Relaxed structures: CsLiTeBr4Cl2

Hydrostatic pressure was applied to CsLiTeBr4Cl2. The atoms and the lattice relaxed at each pressure.

CsLiTeBr4Cl2 (C2), relaxed in HSE06 (VASP):
{"group": "C2", "cell": {"a": 6.892, "b": 12.174, "c": 8.072, "beta": 92.32}, "sites": [["Br", "4c", 0.1137, 0.4994, 0.3], ["Br", "4c", 0.1648, 0.8121, 0.3001], ["Cl", "4c", 0.1803, 0.1812, 0.3325], ["Cs", "2a", 0, 0.027, 0], ["Li", "2b", 0, 0.3233, 0.5], ["Te", "2b", 0, 0.6644, 0.5]]}

CsLiTeBr4Cl2 (C2), relaxed in r2SCAN (VASP):
{"group": "C2", "cell": {"a": 6.818, "b": 12.057, "c": 8.105, "beta": 92.62}, "sites": [["Br", "4c", 0.1171, 0.4968, 0.2998], ["Br", "4c", 0.164, 0.8149, 0.2993], ["Cl", "4c", 0.1734, 0.1805, 0.3329], ["Cs", "2a", 0, 0.0286, 0], ["Li", "2b", 0, 0.323, 0.5], ["Te", "2b", 0, 0.6641, 0.5]]}

CsLiTeBr4Cl2 (C2), at 2 GPa, relaxed in HSE06 (VASP) (doubtful: two programs disagree under PBEsol):
{"group": "C2", "cell": {"a": 6.624, "b": 11.931, "c": 7.494, "beta": 93.06}, "sites": [["Br", "4c", 0.1003, 0.4941, 0.279], ["Br", "4c", 0.1614, 0.809, 0.2803], ["Cl", "4c", 0.1672, 0.1865, 0.3247], ["Cs", "2a", 0, 0.0265, 0], ["Li", "2b", 0, 0.3311, 0.5], ["Te", "2b", 0, 0.6632, 0.5]]}

CsLiTeBr4Cl2 (C2), at 2 GPa, relaxed in PBEsol (GPAW) (doubtful: two programs disagree under PBEsol):
{"group": "C2", "cell": {"a": 6.372, "b": 12.134, "c": 7.33, "beta": 96.06}, "sites": [["Br", "4c", 0.0861, 0.4943, 0.2695], ["Br", "4c", 0.1495, 0.8058, 0.2745], ["Cl", "4c", 0.1464, 0.1908, 0.3173], ["Cs", "2a", 0, 0.0205, 0], ["Li", "2b", 0, 0.3366, 0.5], ["Te", "2b", 0, 0.6612, 0.5]]}

CsLiTeBr4Cl2 (C2), at 2 GPa, relaxed in r2SCAN (VASP) (doubtful: two programs disagree under PBEsol):
{"group": "C2", "cell": {"a": 6.465, "b": 12.085, "c": 7.538, "beta": 95.59}, "sites": [["Br", "4c", 0.0943, 0.4938, 0.2766], ["Br", "4c", 0.1488, 0.8085, 0.2806], ["Cl", "4c", 0.1498, 0.1882, 0.3235], ["Cs", "2a", 0, 0.0237, 0], ["Li", "2b", 0, 0.3338, 0.5], ["Te", "2b", 0, 0.6617, 0.5]]}

CsLiTeBr4Cl2 (C2), at 4 GPa, relaxed in HSE06 (VASP):
{"group": "C2", "cell": {"a": 6.366, "b": 12.117, "c": 7.055, "beta": 95.49}, "sites": [["Br", "4c", 0.084, 0.4928, 0.2645], ["Br", "4c", 0.1526, 0.8014, 0.2633], ["Cl", "4c", 0.1522, 0.1956, 0.3117], ["Cs", "2a", 0, 0.0208, 0], ["Li", "2b", 0, 0.3374, 0.5], ["Te", "2b", 0, 0.662, 0.5]]}

CsLiTeBr4Cl2 (C2), at 4 GPa, relaxed in PBEsol (GPAW):
{"group": "C2", "cell": {"a": 6.25, "b": 12.191, "c": 6.866, "beta": 96.4}, "sites": [["Br", "4c", 0.0785, 0.4925, 0.259], ["Br", "4c", 0.1531, 0.7986, 0.2533], ["Cl", "4c", 0.145, 0.1996, 0.3024], ["Cs", "2a", 0, 0.0182, 0], ["Li", "2b", 0, 0.339, 0.5], ["Te", "2b", 0, 0.6613, 0.5]]}

CsLiTeBr4Cl2 (C2), at 4 GPa, relaxed in r2SCAN (VASP):
{"group": "C2", "cell": {"a": 6.341, "b": 12.197, "c": 7.013, "beta": 96.0}, "sites": [["Br", "4c", 0.0834, 0.4921, 0.2636], ["Br", "4c", 0.1521, 0.8002, 0.2581], ["Cl", "4c", 0.1482, 0.1978, 0.3087], ["Cs", "2a", 0, 0.0203, 0], ["Li", "2b", 0, 0.3377, 0.5], ["Te", "2b", 0, 0.6618, 0.5]]}

CsLiTeBr4Cl2 (C2), at 8 GPa, relaxed in HSE06 (VASP):
{"group": "C2", "cell": {"a": 5.887, "b": 12.562, "c": 6.659, "beta": 111.51}, "sites": [["Br", "4c", 0.1797, 0.5074, 0.3208], ["Br", "4c", 0.2297, 0.2046, 0.2313], ["Cl", "4c", 0.2445, 0.2965, 0.7189], ["Cs", "2a", 0, 0.988, 0], ["Li", "2b", 0, 0.1554, 0.5], ["Te", "2b", 0, 0.8397, 0.5]]}

CsLiTeBr4Cl2 (C2), at 8 GPa, relaxed in PBEsol (GPAW):
{"group": "C2", "cell": {"a": 5.789, "b": 12.505, "c": 6.484, "beta": 110.86}, "sites": [["Br", "4c", 0.1731, 0.5087, 0.323], ["Br", "4c", 0.2343, 0.2026, 0.2245], ["Cl", "4c", 0.2358, 0.2965, 0.725], ["Cs", "2a", 0, 0.9871, 0], ["Li", "2b", 0, 0.155, 0.5], ["Te", "2b", 0, 0.8424, 0.5]]}

CsLiTeBr4Cl2 (C2), at 8 GPa, relaxed in r2SCAN (VASP):
{"group": "C2", "cell": {"a": 5.904, "b": 12.592, "c": 6.6, "beta": 111.16}, "sites": [["Br", "4c", 0.1776, 0.5085, 0.323], ["Br", "4c", 0.232, 0.2044, 0.2269], ["Cl", "4c", 0.2399, 0.2955, 0.7206], ["Cs", "2a", 0, 0.987, 0], ["Li", "2b", 0, 0.1557, 0.5], ["Te", "2b", 0, 0.8405, 0.5]]}
